Relaxed structures: Be5ZnO6

In Be5ZnO6, a fraction x of the Zn atoms was replaced by Cd. Every composition used one cell of 24 atoms with 2 of these sites, and the atoms and the lattice relaxed.

Be5CdO6 (Cm), relaxed in PBE (Quantum ESPRESSO):
{"group": "Cm", "cell": {"a": 15.504, "b": 2.806, "c": 4.643, "beta": 90.46}, "sites": [["Be", "2a", 0.0654, 0.5, 0.007], ["Be", "2a", 0.11, 0, 0.5045], ["Be", "2a", 0.2106, 0, 0.0142], ["Be", "2a", 0.2663, 0.5, 0.4982], ["Be", "2a", 0.454, 0, 0.4784], ["Cd", "2a", 0.3814, 0.5, 0.9931], ["O", "2a", 0.0607, 0.5, 0.6338], ["O", "2a", 0.1136, 0, 0.1326], ["O", "2a", 0.2211, 0, 0.6395], ["O", "2a", 0.2526, 0.5, 0.1483], ["O", "2a", 0.39, 0.5, 0.5364], ["O", "2a", 0.4747, 0, 0.149]]}
